Computed properties of Al3Nb3N8 (P-6)

Al3Nb3N8 was derived from Ga3Nb3N8 (P-6; itself made from Ge3N4 by substitution) by replacing Ga by Al.

How was it computed?
VASP relaxed the cell in LDA, with PBE PAW potentials (N, Al, Nb_sv), a 520 eV cutoff, Gaussian smearing of 0.02 eV. That geometry also served for the hybrid HSE06@PBE (GPAW). A copy was also relaxed with the machine-learned potential SevenNet-l3i5.

Computing times, on virtual CPUs of a shared server
Method | k-points | One run
LDA (VASP) | 4×4×8 | not given
HSE06@PBE (GPAW) | 2×2×4 | 2 min on 4 CPUs
SevenNet-l3i5 | n/a | 1.2 s on 1 CPU
One run is the wall time to compute the 14-atom cell from scratch, at fixed geometry with those k-points, plus any analysis of its bands, orbitals and charges, which differs between methods.

The HSE06@PBE k-mesh misses a band edge, which was reached by a step of 0.32 eV along the LDA bands.

Where are the atoms?
data_Al3Nb3N8
_symmetry_space_group_name_H-M 'P-6'
_symmetry_Int_Tables_number 174
_cell_length_a 8.232
_cell_length_b 8.232
_cell_length_c 3.25
_cell_angle_alpha 90
_cell_angle_beta 90
_cell_angle_gamma 120
loop_
_atom_site_label
_atom_site_fract_x
_atom_site_fract_y
_atom_site_fract_z
N1 0.3333 0.6667 0.5
N2 0.6667 0.3333 0
N3 0.3349 0.3068 0.5
N4 0.0174 0.3103 0
Al1 0.4221 0.2515 0
Nb1 0.1627 0.3914 0.5

What does the calculation predict?
Property | LDA | HSE06@PBE | SevenNet-l3i5
Band gap (eV) | 0.44 | 1.98 | n/a
Formation energy (eV/atom) | −1.224 | n/a | −0.943
Volume per atom (Å³) | 13.62 | n/a | 14.37
Bulk modulus (GPa) | n/a | n/a | 134

In LDA the gap is indirect; the valence edge is mainly N p; the conduction edge is mainly Nb d.

What is known of its stability?
At 0 K, SevenNet-l3i5 finds no imaginary vibration in a supercell of 56 atoms.